Relaxed structures: SrPbTi2O6

One point defect at a time was put into SrPbTi2O6: O vacancy (site 6 of 6); Ti vacancy (site 2 of 2); Ti-on-Sr antisite. The perfect cell has 40 atoms. Its lattice was held, and the atoms relaxed.

SrPbTi2O6 (C2/m), relaxed in r2SCAN:
{"group": "C2/m", "cell": {"a": 17.257, "b": 3.778, "c": 12.274, "beta": 133.93}, "sites": [["O", "4i", 0.0298, 0.5, 0.4231], ["O", "4i", 0.0378, 0, 0.8125], ["O", "4i", 0.1069, 0, 0.6338], ["O", "4i", 0.1621, 0, 0.4529], ["O", "4i", 0.2088, 0.5, 0.875], ["O", "4i", 0.2284, 0, 0.2728], ["Pb", "4i", 0.1512, 0.5, 0.9885], ["Sr", "4i", 0.1562, 0.5, 0.3132], ["Ti", "4i", 0.0322, 0, 0.3861], ["Ti", "4i", 0.1482, 0.5, 0.6752]]}

SrPbTi2O6 (C2/m), relaxed in r2SCAN+rVV10:
{"group": "C2/m", "cell": {"a": 17.101, "b": 3.778, "c": 12.176, "beta": 134.0}, "sites": [["O", "4i", 0.0295, 0.5, 0.4224], ["O", "4i", 0.0368, 0, 0.8142], ["O", "4i", 0.1074, 0, 0.6344], ["O", "4i", 0.1634, 0, 0.4554], ["O", "4i", 0.2087, 0.5, 0.8756], ["O", "4i", 0.226, 0, 0.2702], ["Pb", "4i", 0.1519, 0.5, 0.992], ["Sr", "4i", 0.1528, 0.5, 0.3104], ["Ti", "4i", 0.0317, 0, 0.3853], ["Ti", "4i", 0.1486, 0.5, 0.6748]]}

A neutral O vacancy (site 6 of 6) in SrPbTi2O6 (C2/m), 40-atom cell, relaxed in r2SCAN:
39
Lattice="0 7.557 0 0.0561 1.8892 8.6283 8.8404 -1.8892 0.0554" pbc="T T T"
Sr 2.733 1.879 0.049
Sr 6.102 3.747 0.047
O 4.852 1.852 1.124
O 4.855 5.665 1.103
O 2.438 -0.061 1.586
O 2.461 3.797 1.598
O 7.197 1.916 2.32
O 7.189 5.609 2.307
Pb 8.812 3.815 2.735
Ti 5.457 1.881 2.796
Ti 5.439 5.643 2.781
Pb 8.621 0.013 3.008
O 5.163 -0.015 3.199
O 5.112 3.76 3.153
Ti 2.906 3.773 3.283
Ti 2.884 7.534 3.272
O 3.256 1.867 3.667
O 3.328 5.657 3.67
O 1.177 3.871 3.982
O 1.199 7.437 3.992
O 7.774 3.776 4.702
O 5.708 1.858 4.995
O 5.714 5.665 5.002
Ti 5.758 -0.009 5.407
Ti 6.029 3.776 5.368
O 3.815 3.759 5.497
O 3.784 7.539 5.563
Ti 3.392 1.916 5.875
Pb 0.106 4.016 5.927
Ti 3.403 5.599 5.89
Pb 8.774 6.039 5.884
O 1.679 1.93 6.403
O 1.724 5.527 6.518
O 6.535 7.534 6.976
O 6.494 3.754 7.054
O 4.063 1.886 7.514
O 4.112 5.644 7.51
Sr 6.152 1.87 8.646
Sr 2.811 7.531 8.588

A neutral O vacancy (site 6 of 6) in SrPbTi2O6 (C2/m), 40-atom cell, relaxed in PBEsol (doubtful: it relaxed to a cell whose proportions differ from the given one's by over 8%):
39
Lattice="0 7.525 0.0002 0.0526 1.8814 8.5886 8.787 -1.8812 0.0519" pbc="T T T"
Sr 2.721 1.875 0.04
Sr 6.054 3.733 0.048
O 4.82 1.845 1.113
O 4.825 5.645 1.093
O 2.416 -0.057 1.562
O 2.442 3.783 1.572
O 7.17 1.917 2.292
O 7.163 5.591 2.281
Pb 8.782 3.793 2.719
Ti 5.438 1.876 2.783
Ti 5.421 5.623 2.77
Pb 8.58 0.008 3.009
O 5.08 3.748 3.134
O 5.124 -0.012 3.18
Ti 2.879 7.508 3.247
Ti 2.9 3.758 3.256
O 3.244 1.863 3.651
O 3.304 5.635 3.655
O 1.173 3.846 3.957
O 1.194 7.421 3.974
O 7.725 3.775 4.686
O 5.689 1.852 4.966
O 5.688 5.647 4.971
Ti 5.722 -0.008 5.391
Ti 5.981 3.763 5.351
O 3.791 3.744 5.471
O 3.749 7.511 5.532
Ti 3.348 1.908 5.842
Pb 0.07 3.948 5.897
Ti 3.355 5.58 5.856
Pb 8.697 5.962 5.865
O 1.644 1.926 6.392
O 1.687 5.5 6.497
O 6.46 3.742 7.036
O 6.51 7.501 6.958
O 4.038 1.877 7.476
O 4.082 5.626 7.473
Sr 2.797 7.503 8.548
Sr 6.104 1.865 8.605

A neutral O vacancy (site 6 of 6) in SrPbTi2O6 (C2/m), 40-atom cell, relaxed in r2SCAN+rVV10:
39
Lattice="0 7.5551 0 0.046 1.8888 8.5504 8.7587 -1.8888 0.0451" pbc="T T T"
Sr 6.069 -0.018 0.048
Sr 2.68 1.876 0.016
Sr 6.066 3.747 0.07
O 4.781 1.852 1.107
O 4.786 5.665 1.085
O 2.389 -0.061 1.55
O 2.412 3.797 1.561
O 7.132 5.61 2.244
O 7.138 1.915 2.253
Pb 8.751 3.809 2.684
Ti 5.406 1.882 2.765
Ti 5.388 5.642 2.75
Pb 8.551 0.006 2.973
O 5.069 3.76 3.117
O 5.118 -0.014 3.159
Ti 2.877 3.772 3.238
Ti 2.86 7.534 3.229
O 3.221 1.868 3.622
O 3.291 5.655 3.624
O 1.156 3.87 3.955
O 1.181 7.434 3.965
O 7.699 3.776 4.644
O 5.656 1.858 4.95
O 5.659 5.666 4.958
Ti 5.962 3.778 5.325
Ti 5.717 -0.008 5.364
O 3.767 3.76 5.443
O 3.734 7.539 5.502
Ti 3.354 1.914 5.816
Ti 3.357 5.605 5.825
Pb 8.677 6.013 5.848
Pb 0.073 4.008 5.893
O 1.648 1.927 6.376
O 1.681 5.539 6.473
O 6.496 7.534 6.93
O 6.451 3.754 7.004
O 4.045 1.883 7.44
O 4.08 5.646 7.434
Sr 2.747 7.531 8.477

A neutral Ti vacancy (site 2 of 2) in SrPbTi2O6 (C2/m), 40-atom cell, relaxed in r2SCAN:
39
Lattice="0 7.557 0 0.0561 1.8892 8.6283 8.8404 -1.8892 0.0554" pbc="T T T"
Sr 6.288 0.054 0.104
Sr 2.884 5.628 0.129
O 4.837 1.907 1.085
O 5.064 5.555 1.057
O 2.236 -0.043 1.544
O 2.309 3.675 1.497
O 7.118 1.37 2.359
O 7.185 5.952 2.588
Ti 5.297 1.803 2.812
Pb 8.505 3.936 2.867
Ti 5.301 5.631 2.853
O 4.78 -0.074 2.966
O 5.545 3.718 3.023
Ti 2.603 3.674 3.195
Ti 2.823 7.552 3.187
O 3.235 1.893 3.418
O 3.168 5.533 3.378
Pb 8.208 -0.006 3.506
O 0.846 3.513 3.779
O 0.839 7.768 3.847
O 5.44 1.864 4.904
O 7.824 3.511 4.874
O 5.435 5.542 4.926
Ti 5.921 3.695 5.289
O 3.155 7.506 5.318
O 3.756 3.701 5.358
O 7.939 0.112 5.554
Ti 3.573 5.617 5.701
Ti 3.675 1.777 5.788
Pb 0.241 3.825 6.014
O 1.708 5.355 5.992
Pb 0.622 7.742 6.091
O 1.806 2.143 6.295
O 6.273 3.71 7.004
O 3.955 5.709 7.429
O 4.167 1.666 7.467
O 8.744 1.877 8.08
Sr 2.614 3.671 8.466
Sr 6.021 5.52 8.522

A neutral Ti vacancy (site 2 of 2) in SrPbTi2O6 (C2/m), 40-atom cell, relaxed in PBEsol:
39
Lattice="0 7.525 0.0002 0.0526 1.8814 8.5886 8.787 -1.8812 0.0519" pbc="T T T"
Sr 6.242 0.06 0.119
Sr 2.867 5.605 0.11
O 5.016 5.534 1.039
O 4.795 1.902 1.078
O 2.236 -0.047 1.512
O 2.299 3.67 1.481
O 7.085 1.385 2.333
O 7.143 5.93 2.525
Ti 5.267 1.799 2.806
Pb 8.432 3.868 2.844
Ti 5.272 5.611 2.833
O 4.769 -0.069 2.957
O 5.538 3.706 3.003
Ti 2.591 3.666 3.181
Ti 2.805 7.514 3.16
O 3.21 1.886 3.397
O 3.152 5.519 3.361
Pb 8.16 -0.018 3.482
O 0.831 3.516 3.754
O 0.844 7.719 3.804
O 5.407 1.86 4.879
O 7.781 3.514 4.879
O 5.405 5.528 4.9
O 3.723 3.69 5.316
Ti 5.878 3.687 5.272
O 3.132 7.476 5.296
O 7.87 0.089 5.532
Ti 3.554 5.598 5.674
Ti 3.645 1.772 5.761
Pb 0.229 3.794 6.003
O 1.695 5.339 5.98
Pb 0.617 7.666 6.047
O 1.792 2.136 6.282
O 6.221 3.7 6.988
O 4.147 1.667 7.438
O 3.939 5.682 7.403
O 8.675 1.873 8.066
Sr 2.597 3.659 8.43
Sr 5.973 5.494 8.505

A neutral Ti vacancy (site 2 of 2) in SrPbTi2O6 (C2/m), 40-atom cell, relaxed in r2SCAN+rVV10:
39
Lattice="0 7.5551 0 0.046 1.8888 8.5504 8.7587 -1.8888 0.0451" pbc="T T T"
Sr 6.221 0.039 0.11
Sr 2.823 5.618 0.076
O 4.98 5.549 1.03
O 4.773 1.904 1.065
O 2.191 -0.058 1.516
O 2.282 3.684 1.478
O 7.071 1.394 2.306
O 7.128 5.958 2.494
Ti 5.248 1.803 2.783
Pb 8.443 3.919 2.797
Ti 5.253 5.634 2.814
O 4.749 -0.073 2.932
O 5.497 3.719 2.977
Ti 2.591 3.678 3.174
Ti 2.785 7.543 3.154
Pb 8.14 -0.008 3.439
O 3.194 1.884 3.39
O 3.122 5.545 3.362
O 0.833 3.527 3.755
O 0.82 7.757 3.818
O 7.771 3.531 4.813
O 5.404 1.867 4.86
O 5.404 5.545 4.875
Ti 5.874 3.7 5.239
O 3.706 3.704 5.282
O 3.124 7.501 5.284
O 7.827 0.108 5.482
Ti 3.627 1.777 5.725
Ti 3.537 5.623 5.654
Pb 0.213 3.824 5.969
O 1.683 5.354 6.016
Pb 0.547 7.743 6.05
O 1.762 2.13 6.23
O 6.243 3.712 6.949
O 4.117 1.685 7.403
O 3.955 5.701 7.367
O 8.65 1.832 8.025
Sr 2.575 3.676 8.381
Sr 5.999 5.516 8.483

A neutral Ti-on-Sr antisite in SrPbTi2O6 (C2/m), 40-atom cell, spin-polarized, relaxed in r2SCAN:
40
Lattice="0 7.557 0 0.0561 1.8892 8.6283 8.8404 -1.8892 0.0554" pbc="T T T"
Sr 2.75 1.892 0.034
Sr 6.067 0.002 0.068
Ti 3.302 5.674 0.371
O 4.813 1.927 1.07
O 4.882 5.614 1.159
O 2.507 4.095 1.474
O 2.564 7.166 1.538
O 7.137 1.824 2.282
O 7.195 5.722 2.302
Pb 8.717 0.07 2.715
Pb 8.783 3.827 2.713
Ti 5.381 1.887 2.79
Ti 5.533 5.656 3.022
O 5.105 0.016 3.165
Ti 2.896 3.823 3.199
O 5.083 3.748 3.261
Ti 2.931 7.515 3.299
O 3.204 1.909 3.465
O 3.308 5.618 3.743
O 1.126 3.811 3.834
O 1.127 7.519 3.859
O 7.75 0.02 4.674
O 7.723 3.76 4.69
O 5.531 1.88 5.093
O 5.615 5.675 5.117
Ti 6.005 0.022 5.375
Ti 5.982 3.754 5.402
O 3.696 7.567 5.38
Pb 0.121 3.811 5.848
O 3.82 3.775 5.825
Ti 3.448 1.843 5.944
Ti 3.417 5.702 5.922
Pb 0.21 7.582 5.882
O 1.673 1.948 6.161
O 1.657 5.61 6.227
O 6.469 3.736 7.103
O 6.497 7.589 7.066
O 3.844 1.53 7.703
O 3.866 6.029 7.68
Sr 6.135 5.659 8.59

A neutral Ti-on-Sr antisite in SrPbTi2O6 (C2/m), 40-atom cell, spin-polarized, relaxed in PBEsol (doubtful):
40
Lattice="0 7.525 0.0002 0.0526 1.8814 8.5886 8.787 -1.8812 0.0519" pbc="T T T"
Sr 6.032 0.016 0.06
Ti 3.289 5.664 0.359
O 4.762 1.918 1.057
O 4.852 5.609 1.16
O 2.501 4.124 1.442
O 2.556 7.079 1.512
O 7.097 1.83 2.257
O 7.134 5.677 2.299
Pb 8.682 0.061 2.702
Pb 8.747 3.775 2.69
Ti 5.342 1.883 2.783
Ti 5.494 5.636 3.023
O 5.098 0.001 3.153
Ti 2.898 3.81 3.178
O 5.069 3.749 3.253
Ti 2.929 7.485 3.303
O 3.207 1.907 3.477
O 3.297 5.592 3.733
O 1.115 3.785 3.788
O 1.129 7.499 3.824
O 7.699 0.003 4.662
O 7.682 3.763 4.681
O 5.498 1.875 5.068
O 5.577 5.65 5.09
O 3.68 7.531 5.331
Ti 5.953 0.023 5.361
Ti 5.936 3.737 5.389
Pb 0.091 3.775 5.826
O 3.79 3.762 5.802
Pb 0.163 7.531 5.846
Ti 3.414 1.836 5.874
Ti 3.383 5.678 5.868
O 1.654 1.957 6.146
O 1.637 5.562 6.21
O 6.434 3.734 7.093
O 6.465 7.556 7.053
O 3.811 1.485 7.675
O 3.821 6.066 7.663
Sr 2.791 3.768 8.566
Sr 6.083 5.638 8.556

A neutral Ti-on-Sr antisite in SrPbTi2O6 (C2/m), 40-atom cell, spin-polarized, relaxed in r2SCAN+rVV10:
40
Lattice="0 7.5551 0 0.046 1.8888 8.5504 8.7587 -1.8888 0.0451" pbc="T T T"
Sr 6.027 0.005 0.094
Ti 3.258 5.68 0.341
O 4.735 1.929 1.062
O 4.821 5.614 1.147
O 2.462 4.103 1.442
O 2.514 7.157 1.5
O 7.081 1.827 2.219
O 7.137 5.723 2.238
Pb 8.669 0.056 2.671
Pb 8.727 3.812 2.658
Ti 5.337 1.888 2.767
Ti 5.49 5.657 2.991
O 5.067 0.015 3.128
Ti 2.873 3.823 3.164
O 5.043 3.752 3.226
Ti 2.903 7.514 3.264
O 3.168 1.912 3.467
O 3.272 5.619 3.698
O 1.103 3.814 3.802
O 1.103 7.522 3.828
O 7.679 0.011 4.615
O 7.655 3.773 4.633
O 5.487 1.881 5.04
O 5.56 5.673 5.078
Ti 5.94 0.021 5.332
O 3.656 7.561 5.322
Ti 5.919 3.755 5.357
Pb 0.086 3.805 5.809
O 3.769 3.774 5.761
Pb 0.172 7.565 5.847
Ti 3.396 1.845 5.855
Ti 3.38 5.702 5.859
O 1.632 1.957 6.125
O 1.623 5.601 6.191
O 6.45 7.587 7.017
O 6.415 3.737 7.054
O 3.81 1.518 7.62
O 3.838 6.033 7.608
Sr 2.741 3.776 8.535
Sr 6.095 5.656 8.547
